CsKLi2Te2 (P-3m1)

This crystal was built from CsKNa2Te2 (P-3m1) by replacing Na by Li.

Method
We optimised the atoms and lattice with plane-wave PBEsol in VASP, keeping the symmetry. We then ran the hybrid HSE06 (VASP) on the result. For comparison we relaxed it with the machine-learned potential PET-OMAD-S+D3(BJ) and r2SCAN (VASP).

Computing times, on virtual CPUs of a shared Intel Xeon server
Method | k-points | One run
PBEsol (VASP) | 5×5×3 | 34 s on 1 CPU
r2SCAN-L (VASP) | 5×5×3 | 81 s on 2 CPUs
r2SCAN (VASP) | 5×5×3 | 1.8 min on 1 CPU
HSE06 (VASP) | 3×3×2 | 2.4 min on 1 CPU
DD-RSH-CAM (VASP) | 3×3×2 | 2.6 min on 1 CPU
PET-OMAD-S+D3(BJ) | n/a | under 1 s on 1 CPU
One run is the wall time to compute the 6-atom cell from scratch, at fixed geometry with those k-points, plus any analysis of its bands, orbitals and charges, which differs between methods. One run of DD-RSH-CAM (VASP) leaves out the run for its permittivity.

Spin-orbit coupling is left out of the properties listed below, though the crystal holds Te.

Structure
The crystal is trigonal (P-3m1). Its primitive cell in extended XYZ format, in Å:
6
Lattice="5.0142 0 0 -2.5071 4.3424 0 0 0 8.8708" pbc="T T T"
Li 0 2.895 3.116
Li 2.507 1.447 5.755
K 0 0 4.435
Te 0 2.895 6.248
Te 2.507 1.447 2.623
Cs 0 0 0

Stability
At 0 K, PBEsol finds no imaginary vibration at the zone centre.

Properties
Property | Method and value
Band gap (eV) | PBEsol gives 2.40, HSE06 gives 3.31, r2SCAN gives 2.96
Formation energy (eV/atom) | PBEsol gives −1.014, PET-OMAD-S+D3(BJ) gives −1.049, r2SCAN gives −1.214
Volume per atom (Å³) | PBEsol gives 32.19, PET-OMAD-S+D3(BJ) gives 29.72, r2SCAN gives 33.56
Mean static permittivity | PBEsol gives 9.3
Bulk modulus (GPa) | PBEsol gives 19, PET-OMAD-S+D3(BJ) gives 22
Harmonic-mean electron mass (m_e) | PBEsol gives 0.245, r2SCAN gives 0.291
Harmonic-mean hole mass (m_e) | PBEsol gives 0.65, r2SCAN gives 0.83
Mean electronic permittivity | PBEsol gives 4.63
Shear modulus (GPa) | PBEsol gives 11, PET-OMAD-S+D3(BJ) gives 16

In PBEsol the gap is direct; the valence edge is mainly Te p.